Relaxed structures: HfSSe

In HfSSe, one Se atom in 12 (site 1 of 3) was replaced by P or Te. All runs used one cell of 36 atoms, in which the atoms and the lattice relaxed.

HfSSe (P3m1), relaxed in PBE+D3(BJ) (GPAW):
{"group": "P3m1", "cell": {"a": 3.668, "c": 17.734}, "sites": [["Hf", "1c", "2/3", "1/3", 0.3361], ["Hf", "1c", "2/3", "1/3", 0.6696], ["Hf", "1c", "2/3", "1/3", 0.9901], ["S", "1a", 0, 0, 0.589], ["S", "1a", 0, 0, 0.911], ["S", "1b", "1/3", "2/3", 0.7501], ["Se", "1a", 0, 0, 0.2454], ["Se", "1b", "1/3", "2/3", 0.082], ["Se", "1b", "1/3", "2/3", 0.4267]]}

P substituting for Se (site 1 of 3) in HfSSe (P3m1), 1 in 12, spin-polarized, relaxed in PBE+D3(BJ) (GPAW):
{"group": "P3m1", "cell": {"a": 7.319, "c": 17.553}, "sites": [["Hf", "1c", "2/3", "1/3", 0.3346], ["Hf", "1c", "2/3", "1/3", 0.6689], ["Hf", "1c", "2/3", "1/3", 0.9935], ["Hf", "3d", 0.1631, 0.3263, 0.3328], ["Hf", "3d", 0.1666, 0.3332, 0.9917], ["Hf", "3d", 0.1667, 0.3334, 0.6692], ["P", "1a", 0, 0, 0.2485], ["S", "1a", 0, 0, 0.5877], ["S", "1a", 0, 0, 0.9114], ["S", "1b", "1/3", "2/3", 0.7509], ["S", "3d", 0.0004, 0.5002, 0.5875], ["S", "3d", 0.3336, 0.1668, 0.7507], ["S", "3d", 0.5008, 0.0016, 0.9122], ["Se", "1b", "1/3", "2/3", 0.0843], ["Se", "1b", "1/3", "2/3", 0.4241], ["Se", "3d", 0.3306, 0.1653, 0.0855], ["Se", "3d", 0.3349, 0.1675, 0.4266], ["Se", "3d", 0.5009, 0.0017, 0.2426]]}

Te substituting for Se (site 1 of 3) in HfSSe (P3m1), 1 in 12, relaxed in PBE+D3(BJ) (GPAW):
{"group": "P3m1", "cell": {"a": 7.339, "c": 17.879}, "sites": [["Hf", "1c", "2/3", "1/3", 0.3395], ["Hf", "1c", "2/3", "1/3", 0.67], ["Hf", "1c", "2/3", "1/3", 0.9861], ["Hf", "3d", 0.1666, 0.3333, 0.67], ["Hf", "3d", 0.1667, 0.3333, 0.9884], ["Hf", "3d", 0.1684, 0.3369, 0.3397], ["S", "1a", 0, 0, 0.5901], ["S", "1a", 0, 0, 0.9101], ["S", "1b", "1/3", "2/3", 0.7498], ["S", "3d", 0.0018, 0.5009, 0.9092], ["S", "3d", 0.3334, 0.1667, 0.7498], ["S", "3d", 0.5, 0, 0.59], ["Se", "1b", "1/3", "2/3", 0.08], ["Se", "1b", "1/3", "2/3", 0.4292], ["Se", "3d", 0.3305, 0.1653, 0.429], ["Se", "3d", 0.3359, 0.1679, 0.0788], ["Se", "3d", 0.5012, 0.0025, 0.2491], ["Te", "1a", 0, 0, 0.2334]]}
